Relaxed structures: Al3AsP2

One point defect at a time was put into Al3AsP2: Al vacancy (next to 3 As and 1 P); Al-on-P antisite (site 1 of 2); Al-on-P antisite (site 2 of 2). The perfect cell has 24 atoms. Its lattice was held, and the atoms relaxed.

A neutral Al vacancy (next to 3 As and 1 P) in Al3AsP2 (P3m1), 24-atom cell, relaxed in r2SCAN (VASP):
{"group": "P3m1", "cell": {"a": 7.832, "c": 9.595}, "sites": [["Al", "1b", "1/3", "2/3", 0.3344], ["Al", "1c", "2/3", "1/3", 0.0091], ["Al", "3d", 0.1664, 0.3327, 0.0055], ["Al", "3d", 0.3274, 0.1637, 0.3367], ["Al", "3d", 0.5009, 0.0019, 0.6578], ["As", "1c", "2/3", "1/3", 0.7519], ["As", "3d", 0.1628, 0.3256, 0.7481], ["P", "1a", 0, 0, 0.4186], ["P", "1b", "1/3", "2/3", 0.0866], ["P", "3d", 0.332, 0.166, 0.0867], ["P", "3d", 0.5005, 0.001, 0.4118]]}

A neutral Al vacancy (next to 3 As and 1 P) in Al3AsP2 (P3m1), 24-atom cell, relaxed in PBEsol (VASP):
{"group": "P3m1", "cell": {"a": 7.833, "c": 9.598}, "sites": [["Al", "1b", "1/3", "2/3", 0.3321], ["Al", "1c", "2/3", "1/3", 0.0111], ["Al", "3d", 0.0021, 0.5011, 0.6604], ["Al", "3d", 0.1657, 0.3314, 0.0024], ["Al", "3d", 0.3261, 0.163, 0.3388], ["As", "1c", "2/3", "1/3", 0.7524], ["As", "3d", 0.1525, 0.305, 0.7434], ["P", "1a", 0, 0, 0.427], ["P", "1b", "1/3", "2/3", 0.0823], ["P", "3d", 0.3305, 0.1653, 0.0877], ["P", "3d", 0.5002, 0.0004, 0.4125]]}

A neutral Al-on-P antisite (site 2 of 2) in Al3AsP2 (P3m1), 24-atom cell, relaxed in r2SCAN (VASP):
{"group": "P3m1", "cell": {"a": 7.832, "c": 9.595}, "sites": [["Al", "1a", 0, 0, 0.4255], ["Al", "1a", 0, 0, 0.6826], ["Al", "1b", "1/3", "2/3", 0.3345], ["Al", "1c", "2/3", "1/3", 0.995], ["Al", "3d", 0.0009, 0.5004, 0.6606], ["Al", "3d", 0.1688, 0.3376, 0.0093], ["Al", "3d", 0.3505, 0.1753, 0.3227], ["As", "1c", "2/3", "1/3", 0.7431], ["As", "3d", 0.1701, 0.3401, 0.7567], ["P", "1b", "1/3", "2/3", 0.0922], ["P", "3d", 0.0018, 0.5009, 0.4142], ["P", "3d", 0.3377, 0.1688, 0.0788]]}

A neutral Al-on-P antisite (site 2 of 2) in Al3AsP2 (P3m1), 24-atom cell, relaxed in PBEsol (VASP):
{"group": "P3m1", "cell": {"a": 7.833, "c": 9.598}, "sites": [["Al", "1a", 0, 0, 0.4261], ["Al", "1a", 0, 0, 0.6836], ["Al", "1b", "1/3", "2/3", 0.3352], ["Al", "1c", "2/3", "1/3", 0.9948], ["Al", "3d", 0.0008, 0.5004, 0.6599], ["Al", "3d", 0.169, 0.338, 0.01], ["Al", "3d", 0.35, 0.175, 0.3224], ["As", "1c", "2/3", "1/3", 0.7428], ["As", "3d", 0.1704, 0.3408, 0.7571], ["P", "1b", "1/3", "2/3", 0.093], ["P", "3d", 0.0016, 0.5008, 0.4138], ["P", "3d", 0.3377, 0.1689, 0.0783]]}
